Ba3Ta2CrO9 (P-3m1)

The starting structure is a calculated one from the Open Quantum Materials Database.

How was it computed?
We optimised the atoms and lattice with plane-wave r2SCAN in our DFT code, keeping the symmetry. For comparison we relaxed it with PBEsol (our DFT code) and the machine-learned potential MACE-MPA-0.

Computing times, on virtual CPUs of a shared AMD EPYC server
Method | k-points | One run
r2SCAN (our DFT code) | 6×6×4 | 2.1 min on 1 CPU
r2SCAN (VASP) | 6×6×4 | not given
PBEsol (our DFT code) | 6×6×4 | 77 s on 1 CPU
r2SCAN-L (VASP) | 6×6×4 | not given
r2SCAN+rVV10 (our DFT code) | 6×6×4 | 69 s on 1 CPU
MN12-SX (VASP) | 3×3×2 | not given
HSE06 (our DFT code) | 6×6×4 | 3.3 min on 8 CPUs
MACE-MPA-0 | n/a | under 1 s on 1 CPU
PBEsol+DMFT (w2dynamics) | 8×8×6 | not given
One run is the wall time to compute the 15-atom cell from scratch, at fixed geometry with those k-points, plus any analysis of its bands, orbitals and charges, which differs between methods. DMFT's k-points and times are for primitive cells, which can have fewer atoms, and one run covers its bands and all the iterations of its loop.

A machine-learned potential finds that this structure, once disturbed, distorts and gains at least 12 meV per atom. r2SCAN tends to overstate a metal's moments. The density of states is a broadened average over interpolated bands, and can be 20% or more from the value at the Fermi level itself. The spins were started parallel, and another order may lie lower.

Where are the atoms?
data_Ba3Ta2CrO9
_symmetry_space_group_name_H-M 'P-3m1'
_symmetry_Int_Tables_number 164
_cell_length_a 5.725
_cell_length_b 5.725
_cell_length_c 7.021
_cell_angle_alpha 90
_cell_angle_beta 90
_cell_angle_gamma 120
loop_
_atom_site_label
_atom_site_fract_x
_atom_site_fract_y
_atom_site_fract_z
O1 0 0.5 0
O2 0.3346 0.1673 0.332
Cr1 0 0 0.5
Ba1 0 0 0
Ba2 0.3333 0.6667 0.3381
Ta1 0.6667 0.3333 0.1751

What is known of its stability?
At 0 K, PBEsol finds no imaginary vibration at the zone centre, though MACE-MPA-0 finds it unstable, with imaginary vibration in a supercell of 60 atoms (down to 84i cm⁻¹).

What does the calculation predict?
Property | r2SCAN | PBEsol | MACE-MPA-0
Formation energy (eV/atom) | −3.131 | −2.922 | n/a
Spin moment per atom (μB) | 0.13 | 0.13 | n/a
Volume per atom (Å³) | 13.28 | 12.99 | 14.05
Bulk modulus (GPa) | n/a | 177 | 62
Density of states within 0.4 eV of E_F (states/eV per atom) | 0.14 | 0.13 | n/a
Shear modulus (GPa) | n/a | 105 | 62

It has no band gap in r2SCAN, and the states at the Fermi level are mainly Ta d and Cr d. It has none in HSE06 either. Dynamical mean-field theory (PBEsol+DMFT in w2dynamics; U = 5.7 eV and J = 0.7 eV on Cr d; a static U of 8 eV on O p) describes the paramagnet at 600 K. Such results depend on U and J, and some true Mott insulators stay metals. The paramagnet is a metal whose carriers scatter off the localised d electrons of Cr, so no mass enhancement is given. It has unscreened d moments of up to 2.8 μB.